Crystal record: B4P3N (Imm2)

This crystal was built from BN (Fmm2) by replacing 75% of the N by P in an ordered pattern.

We optimised the atoms and lattice with plane-wave r2SCAN+rVV10 in VASP, keeping the symmetry. We then ran the hybrid HSE06 (VASP) and RPA@r2SCAN (VASP) on the result. For comparison we relaxed it with rev-vdW-DF2 (VASP).

Computing times, on virtual CPUs of a shared Intel Xeon server
Method | k-points | One run
r2SCAN+rVV10 (VASP) | 7×7×7 | 4.4 min on 1 CPU
rev-vdW-DF2 (VASP) | 7×7×7 | 93 s on 1 CPU
r2SCAN-L (VASP) | 7×7×7 | 1.8 min on 1 CPU
HSE06 (VASP) | 4×4×4 | 6.2 min on 4 CPUs
M06-SX (VASP) | 4×4×4 | 7.4 min on 4 CPUs
RPA@r2SCAN (VASP) | n/a | 41 min on 16 CPUs
One run is the wall time to compute the 8-atom cell from scratch, at fixed geometry with those k-points, plus any analysis of its bands, orbitals and charges, which differs between methods. Semilocal runs correct the energies, forces and stresses of HSE06 (VASP) and M06-SX (VASP) for a coarse k-mesh, and a single run's time leaves them out. The RPA's time for a cell covers about twenty starts of its program, on the primitive cell and several k-meshes, which count as one run.

The formation energy's elemental references include orthorhombic P. The RPA's numerical error is about 5 meV per atom in a crystal with a clear gap and 15 in one without, or at times three times that, so it doesn't resolve smaller differences. The HSE06 k-mesh is coarse, which can put its gap about 0.05 eV off.

Property | r2SCAN+rVV10 | HSE06 | rev-vdW-DF2 | RPA@r2SCAN
Band gap (eV) | 0.49 | 0.86 | 0.21 | n/a
Formation energy (eV/atom) | −0.230 | n/a | −0.175 | −0.174
Volume per atom (Å³) | 14.59 | n/a | 14.36 | n/a
Harmonic-mean electron mass (m_e) | 0.378 | 0.374 | n/a | n/a
Harmonic-mean hole mass (m_e) | 0.34 | 0.34 | n/a | n/a

In r2SCAN+rVV10 the gap is indirect; the valence edge is mainly P p; the conduction edge is mainly B p.

At 0 K, rev-vdW-DF2 finds it unstable against strain.

The crystal is orthorhombic (Imm2). Its primitive cell in extended XYZ format, in Å:
8
Lattice="0 0 -5.2317 -3.0435 3.6664 -2.6158 3.0435 3.6664 2.6158" pbc="T T T"
B -2.807 3.666 -2.726
B 1.522 3.666 -0.087
B -0.236 3.666 -2.726
B -1.522 3.666 -4.936
P -2.95 3.666 -6.1
P 1.522 3.666 -3.498
P -0.093 3.666 -0.868
N -1.522 3.666 -3.472